Relaxed structures: RuIrO4

In RuIrO4, one Ir atom in 4 was replaced by Fe, Nb or Sb. All runs used one cell of 24 atoms, in which the atoms and the lattice relaxed.

RuIrO4 (Cmmm), relaxed in r2SCAN (VASP):
{"group": "Cmmm", "cell": {"a": 6.346, "b": 6.362, "c": 3.148}, "sites": [["Ir", "2c", 0, 0.5, 0.5], ["O", "4g", 0.1946, 0.5, 0], ["O", "4j", 0, 0.1909, 0.5], ["Ru", "2a", 0, 0, 0]]}

Nb substituting for Ir in RuIrO4 (Cmmm), 1 in 4, relaxed in r2SCAN (VASP):
{"group": "Immm", "cell": {"a": 6.402, "b": 6.44, "c": 12.527}, "sites": [["Ir", "2b", 0, 0.5, 0.5], ["Ir", "4j", 0, 0.5, 0.2507], ["Nb", "2d", 0, 0.5, 0], ["O", "4e", 0.1907, 0, 0], ["O", "4f", 0.1915, 0, 0.5], ["O", "8l", 0, 0.3034, 0.3754], ["O", "8l", 0, 0.3043, 0.1224], ["O", "8m", 0.1919, 0, 0.2488], ["Ru", "4i", 0, 0, 0.1253], ["Ru", "4i", 0, 0, 0.3736]]}

Nb substituting for Ir in RuIrO4 (Cmmm), 1 in 4, relaxed in PBEsol (Quantum ESPRESSO):
{"group": "Immm", "cell": {"a": 6.37, "b": 6.419, "c": 12.435}, "sites": [["Ir", "2b", 0, 0.5, 0.5], ["Ir", "4j", 0, 0.5, 0.2505], ["Nb", "2d", 0, 0.5, 0], ["O", "4e", 0.1907, 0, 0], ["O", "4f", 0.1896, 0, 0.5], ["O", "8l", 0, 0.3036, 0.1229], ["O", "8l", 0, 0.3044, 0.3753], ["O", "8m", 0.1929, 0, 0.249], ["Ru", "4i", 0, 0, 0.1257], ["Ru", "4i", 0, 0, 0.3736]]}

Sb substituting for Ir in RuIrO4 (Cmmm), 1 in 4, relaxed in r2SCAN (VASP):
{"group": "Immm", "cell": {"a": 6.381, "b": 6.41, "c": 12.606}, "sites": [["Ir", "2b", 0, 0.5, 0.5], ["Ir", "4j", 0, 0.5, 0.2513], ["O", "4e", 0.1903, 0, 0], ["O", "4f", 0.1921, 0, 0.5], ["O", "8l", 0, 0.3039, 0.3753], ["O", "8l", 0, 0.3064, 0.125], ["O", "8m", 0.1912, 0, 0.2482], ["Ru", "4i", 0, 0, 0.1247], ["Ru", "4i", 0, 0, 0.3721], ["Sb", "2d", 0, 0.5, 0]]}

Sb substituting for Ir in RuIrO4 (Cmmm), 1 in 4, relaxed in PBEsol (Quantum ESPRESSO):
{"group": "Immm", "cell": {"a": 6.353, "b": 6.383, "c": 12.566}, "sites": [["Ir", "2b", 0, 0.5, 0.5], ["Ir", "4j", 0, 0.5, 0.252], ["O", "4e", 0.1901, 0, 0], ["O", "4f", 0.1881, 0, 0.5], ["O", "8l", 0, 0.3048, 0.3756], ["O", "8l", 0, 0.3056, 0.1276], ["O", "8m", 0.1915, 0, 0.2483], ["Ru", "4i", 0, 0, 0.1252], ["Ru", "4i", 0, 0, 0.3721], ["Sb", "2d", 0, 0.5, 0]]}
